Crystal record: Ca2LaTaO6 (P21/c)

Ca2LaTaO6 was modelled from Ca2LaSbO6 (P21/c) by replacing Sb by Ta.

Structure relaxed by r2SCAN in the program VASP. Also run on that structure: the hybrid HSE06 (VASP). Relaxed separately: PBEsol (VASP).

Computing times, on virtual CPUs of a shared Intel Xeon server
Method | k-points | One run
r2SCAN (VASP) | 5×4×3 | not given
r2SCAN (GPAW) | 5×4×3 | 27 min on 8 CPUs
PBEsol (VASP) | 5×4×3 | not given
mBJ (VASP) | 5×4×3 | not given
M11-L (VASP) | 5×4×3 | not given
HSE06 (VASP) | 3×2×2 | not given
HSEsol (VASP) | 3×2×2 | not given
One run is the wall time to compute the 20-atom cell from scratch, at fixed geometry with those k-points, plus any analysis of its bands, orbitals and charges, which differs between methods.

data_Ca2LaTaO6
_symmetry_space_group_name_H-M 'P21/c'
_symmetry_Int_Tables_number 14
_cell_length_a 5.66
_cell_length_b 5.998
_cell_length_c 9.967
_cell_angle_alpha 90
_cell_angle_beta 124.15
_cell_angle_gamma 90
loop_
_atom_site_label
_atom_site_fract_x
_atom_site_fract_y
_atom_site_fract_z
O1 0.6004 0.425 0.2229
O2 0.8396 0.332 0.0457
O3 0.2518 0.2759 0.4152
Ca1 0.2233 0.5502 0.2351
Ta1 0.5 0 0.5
La1 0 0 0

Ca has 7 O at 2.32 to 2.94 Å; La has 6 O at 2.34 to 2.44 Å; Ta has 6 O at 1.98 to 2.02 Å.

Band gap (eV): r2SCAN gives 4.40, HSE06 gives 5.42, PBEsol gives 3.88
Formation energy (eV/atom): r2SCAN gives −3.421, PBEsol gives −3.213
Volume per atom (Å³): r2SCAN gives 14.00, PBEsol gives 13.77
Harmonic-mean electron mass (m_e): r2SCAN gives 1.158, PBEsol gives 1.139
Harmonic-mean hole mass (m_e): r2SCAN gives 3.07, PBEsol gives 3.15

In r2SCAN the gap is indirect; the valence edge is mainly O p; the conduction edge is mainly Ta d.

At 0 K, the machine-learned potential MACE-MPA-0 finds it unstable, with imaginary vibration at the zone centre (down to 41i cm⁻¹).